Relaxed structures: LaAg8Cu4

In LaAg8Cu4, one Ag atom in 16 (14-fold site) was replaced by Pd, Pt or Au. All runs used one cell of 26 atoms, in which the atoms and the lattice relaxed.

LaAg8Cu4 (C2/m), relaxed in r2SCAN:
{"group": "C2/m", "cell": {"a": 10.563, "b": 9.214, "c": 5.179, "beta": 119.05}, "sites": [["Ag", "4g", 0, 0.3491, 0], ["Ag", "4h", 0, 0.2217, 0.5], ["Ag", "4i", 0.1508, 0.5, 0.6527], ["Ag", "4i", 0.222, 0, 0.7213], ["Cu", "4e", 0.25, 0.25, 0], ["Cu", "4f", 0.25, 0.25, 0.5], ["La", "2a", 0, 0, 0]]}

LaAg8Cu4 (C2/m), relaxed in PBEsol:
{"group": "C2/m", "cell": {"a": 10.449, "b": 9.112, "c": 5.132, "beta": 119.11}, "sites": [["Ag", "4g", 0, 0.3493, 0], ["Ag", "4h", 0, 0.2211, 0.5], ["Ag", "4i", 0.1506, 0.5, 0.6525], ["Ag", "4i", 0.2215, 0, 0.7208], ["Cu", "4e", 0.25, 0.25, 0], ["Cu", "4f", 0.25, 0.25, 0.5], ["La", "2a", 0, 0, 0]]}

LaAg8Cu4 (C2/m), relaxed in HSE06:
{"group": "C2/m", "cell": {"a": 10.664, "b": 9.306, "c": 5.236, "beta": 118.95}, "sites": [["Ag", "4g", 0, 0.3495, 0], ["Ag", "4h", 0, 0.2212, 0.5], ["Ag", "4i", 0.1504, 0.5, 0.6533], ["Ag", "4i", 0.2216, 0, 0.7206], ["Cu", "4e", 0.25, 0.25, 0], ["Cu", "4f", 0.25, 0.25, 0.5], ["La", "2a", 0, 0, 0]]}

Pd substituting for Ag (14-fold site) in LaAg8Cu4 (C2/m), 1 in 16, relaxed in r2SCAN:
26
Lattice="-4.5745 4.5976 -2.5902 -4.5745 -4.5976 -2.5902 -4.5938 -4.5976 7.8046" pbc="T T T"
Ag -9.147 -2.054 -2.577
Ag -7.105 0 -2.552
Cu -6.864 -2.303 -1.28
Ag -6.605 -4.598 0.006
Ag -9.169 -3.214 0.028
Ag -4.572 -2.544 0.013
Ag -5.942 0 0.025
Ag -3.143 0 -0.013
Cu -6.875 -6.887 1.315
Cu -11.457 -2.314 1.322
Cu -6.875 -2.309 1.315
Cu -2.289 -2.295 1.31
La -13.576 -4.598 2.625
Pd -10.661 -4.598 2.622
Ag -7.839 -4.598 2.616
La -4.611 -4.598 2.605
Ag -9.178 -2.065 2.612
Ag -4.594 -1.384 2.618
Ag -7.137 0 2.585
Cu -11.456 -6.877 3.91
Cu -11.456 -2.318 3.91
Cu -6.882 -2.283 3.912
Ag -9.175 -5.983 5.203
Ag -6.616 -4.598 5.206
Ag -9.175 -3.212 5.203
Ag -4.604 -2.533 5.202

Pd substituting for Ag (14-fold site) in LaAg8Cu4 (C2/m), 1 in 16, relaxed in PBEsol:
26
Lattice="-4.5261 4.5469 -2.5666 -4.5261 -4.5469 -2.5666 -4.544 -4.5469 7.7313" pbc="T T T"
Ag -9.05 -2.026 -2.554
Ag -7.036 0 -2.534
Cu -6.791 -2.277 -1.27
Ag -6.53 -4.547 0.007
Ag -9.071 -3.18 0.026
Ag -4.524 -2.521 0.012
Ag -5.879 0 0.023
Ag -3.116 0 -0.011
Cu -6.801 -6.812 1.301
Cu -11.335 -2.287 1.308
Cu -6.801 -2.282 1.301
Cu -2.264 -2.27 1.297
La -13.441 -4.547 2.599
Pd -10.533 -4.547 2.594
Ag -7.752 -4.547 2.591
La -4.561 -4.547 2.581
Ag -9.079 -2.036 2.586
Ag -4.545 -1.367 2.593
Ag -7.066 0 2.564
Cu -11.334 -6.803 3.873
Cu -11.334 -2.29 3.873
Cu -6.809 -2.26 3.875
Ag -9.076 -5.916 5.154
Ag -6.541 -4.547 5.157
Ag -9.076 -3.178 5.154
Ag -4.553 -2.511 5.153

Pd substituting for Ag (14-fold site) in LaAg8Cu4 (C2/m), 1 in 16, relaxed in HSE06:
26
Lattice="-4.6141 4.642 -2.6165 -4.6141 -4.642 -2.6165 -4.6413 -4.642 7.8975" pbc="T T T"
Ag -9.227 -2.071 -2.599
Ag -7.169 0 -2.572
Cu -6.924 -2.325 -1.288
Ag -6.657 -4.642 0.01
Ag -9.254 -3.25 0.036
Ag -4.613 -2.571 0.018
Ag -5.989 0 0.033
Ag -3.171 0 -0.013
Cu -6.94 -6.953 1.334
Cu -11.564 -2.336 1.344
Cu -6.94 -2.331 1.334
Cu -2.31 -2.317 1.328
Ag -7.927 -4.642 2.648
La -4.659 -4.642 2.638
Ag -9.267 -2.083 2.647
Ag -7.209 0 2.618
La -13.668 -4.642 2.665
Pd -10.773 -4.642 2.663
Ag -4.64 -1.392 2.653
Cu -11.563 -6.944 3.964
Cu -11.563 -2.34 3.964
Cu -6.95 -2.306 3.961
Ag -9.263 -6.036 5.268
Ag -6.675 -4.642 5.27
Ag -9.263 -3.248 5.268
Ag -4.652 -2.559 5.264

Pt substituting for Ag (14-fold site) in LaAg8Cu4 (C2/m), 1 in 16, relaxed in r2SCAN:
26
Lattice="-4.5727 4.5925 -2.5954 -4.5727 -4.5925 -2.5954 -4.5942 -4.5925 7.824" pbc="T T T"
Ag -9.142 -2.054 -2.579
Ag -7.104 0 -2.537
Cu -6.858 -2.305 -1.283
Ag -6.604 -4.592 0.009
Ag -9.163 -3.21 0.02
Ag -4.569 -2.538 0.016
Ag -5.941 0 0.03
Ag -3.139 0 -0.025
Cu -6.873 -6.873 1.319
Cu -11.449 -2.327 1.331
Cu -6.873 -2.312 1.319
Cu -2.285 -2.287 1.313
La -13.573 -4.592 2.635
Pt -10.718 -4.592 2.627
Ag -7.842 -4.592 2.636
La -4.618 -4.592 2.611
Ag -9.172 -2.072 2.617
Ag -4.591 -1.383 2.615
Ag -7.147 0 2.573
Cu -11.445 -6.855 3.92
Cu -11.445 -2.33 3.92
Cu -6.876 -2.266 3.927
Ag -9.165 -5.978 5.228
Ag -6.607 -4.592 5.218
Ag -9.165 -3.207 5.228
Ag -4.6 -2.521 5.213

Pt substituting for Ag (14-fold site) in LaAg8Cu4 (C2/m), 1 in 16, relaxed in PBEsol:
26
Lattice="-4.5255 4.543 -2.5707 -4.5255 -4.543 -2.5707 -4.5446 -4.543 7.7456" pbc="T T T"
Ag -9.048 -2.027 -2.556
Ag -7.036 0 -2.522
Cu -6.788 -2.279 -1.272
Ag -6.531 -4.543 0.009
Ag -9.069 -3.177 0.02
Ag -4.523 -2.516 0.015
Ag -5.879 0 0.027
Ag -3.112 0 -0.022
Cu -6.801 -6.801 1.304
Cu -11.332 -2.299 1.316
Cu -6.801 -2.285 1.304
Cu -2.262 -2.264 1.299
La -13.439 -4.543 2.606
Pt -10.572 -4.543 2.597
Ag -7.752 -4.543 2.608
La -4.564 -4.543 2.585
Ag -9.076 -2.042 2.59
Ag -4.544 -1.366 2.59
Ag -7.077 0 2.554
Cu -11.329 -6.784 3.879
Cu -11.329 -2.302 3.879
Cu -6.806 -2.244 3.887
Ag -9.07 -5.912 5.172
Ag -6.533 -4.543 5.165
Ag -9.07 -3.174 5.172
Ag -4.55 -2.501 5.16

Pt substituting for Ag (14-fold site) in LaAg8Cu4 (C2/m), 1 in 16, relaxed in HSE06:
26
Lattice="-4.6117 4.6366 -2.6197 -4.6117 -4.6366 -2.6197 -4.6416 -4.6366 7.9116" pbc="T T T"
Ag -9.222 -2.073 -2.598
Ag -7.166 0 -2.561
Cu -6.919 -2.327 -1.29
Ag -6.656 -4.637 0.012
Ag -9.249 -3.246 0.03
Ag -4.61 -2.564 0.021
Ag -5.989 0 0.039
Ag -3.166 0 -0.027
Cu -6.938 -6.939 1.339
Cu -6.938 -2.335 1.339
Cu -2.308 -2.31 1.33
Cu -11.557 -2.353 1.357
La -4.66 -4.637 2.642
Ag -4.637 -1.39 2.65
Ag -7.218 0 2.611
La -13.654 -4.637 2.672
Pt -10.813 -4.637 2.666
Ag -7.926 -4.637 2.669
Ag -9.262 -2.093 2.651
Cu -11.554 -6.917 3.967
Cu -11.554 -2.357 3.967
Cu -6.945 -2.284 3.977
Ag -9.255 -6.029 5.287
Ag -6.665 -4.637 5.278
Ag -9.255 -3.244 5.287
Ag -4.65 -2.544 5.271

Au substituting for Ag (14-fold site) in LaAg8Cu4 (C2/m), 1 in 16, relaxed in r2SCAN:
26
Lattice="-4.6003 4.6044 -2.5847 -4.6003 -4.6044 -2.5847 -4.6287 -4.6044 7.8045" pbc="T T T"
Ag -9.202 -2.042 -2.57
Ag -4.59 -1.392 -2.575
Ag -4.59 1.392 -2.575
Ag -7.164 0 -2.542
Cu -6.899 -2.309 -1.28
Cu -6.899 2.309 -1.28
Ag -6.652 -4.604 0.016
Ag -9.211 -3.213 0.015
Ag -4.601 -2.562 0.014
Ag -5.99 0 0.03
Ag -3.205 0 -0.009
Cu -6.914 -6.898 1.317
Cu -11.516 -2.307 1.327
Cu -6.914 -2.311 1.317
La -13.81 -4.604 2.634
Au -10.709 -4.604 2.634
Ag -7.86 -4.604 2.614
La -4.627 -4.604 2.612
Ag -9.219 -2.05 2.621
Ag -4.61 -1.392 2.6
Ag -7.187 0 2.59
Cu -11.515 -6.899 3.931
Cu -11.515 -2.309 3.931
Cu -6.916 -2.298 3.911
Ag -6.66 -4.604 5.206
Ag -4.619 -2.554 5.205

Au substituting for Ag (14-fold site) in LaAg8Cu4 (C2/m), 1 in 16, relaxed in PBEsol:
26
Lattice="-4.5498 4.554 -2.5602 -4.5498 -4.554 -2.5602 -4.5776 -4.554 7.73" pbc="T T T"
Ag -4.542 -1.374 -2.552
Ag -4.542 1.374 -2.552
Ag -9.102 -2.016 -2.546
Ag -7.09 0 -2.524
Cu -6.826 -2.283 -1.268
Ag -6.574 -4.554 0.016
Ag -9.111 -3.18 0.017
Ag -4.553 -2.538 0.014
Ag -5.923 0 0.029
Ag -3.171 0 -0.008
Cu -6.839 -6.824 1.304
Cu -11.393 -2.282 1.315
Cu -6.839 -2.284 1.304
Cu -2.276 -2.271 1.293
La -13.655 -4.554 2.609
Au -10.569 -4.554 2.608
Ag -7.767 -4.554 2.589
La -4.572 -4.554 2.585
Ag -9.12 -2.022 2.595
Ag -4.562 -1.374 2.577
Ag -7.113 0 2.57
Cu -11.394 -6.824 3.892
Cu -11.394 -2.284 3.892
Cu -6.843 -2.272 3.876
Ag -6.582 -4.554 5.157
Ag -4.57 -2.532 5.155

Au substituting for Ag (14-fold site) in LaAg8Cu4 (C2/m), 1 in 16, relaxed in HSE06:
26
Lattice="-4.644 4.65 -2.6052 -4.644 -4.65 -2.6052 -4.6856 -4.65 7.8892" pbc="T T T"
Ag -9.293 -2.06 -2.585
Ag -4.636 -1.4 -2.597
Ag -7.236 0 -2.563
Ag -4.636 1.4 -2.597
Cu -6.969 -2.332 -1.285
Ag -6.714 -4.65 0.023
Ag -9.306 -3.25 0.028
Ag -4.649 -2.59 0.021
Ag -6.047 0 0.042
Ag -3.239 0 -0.011
Cu -6.987 -6.967 1.34
Cu -6.987 -2.333 1.34
Cu -2.325 -2.318 1.32
Cu -11.638 -2.334 1.358
Ag -7.949 -4.65 2.647
La -4.675 -4.65 2.643
Ag -4.662 -1.4 2.634
Ag -7.266 0 2.632
La -13.938 -4.65 2.677
Au -10.814 -4.65 2.68
Ag -9.319 -2.07 2.658
Cu -11.641 -6.965 3.981
Cu -11.641 -2.335 3.981
Cu -6.994 -2.316 3.963
Ag -6.729 -4.65 5.266
Ag -4.675 -2.58 5.263
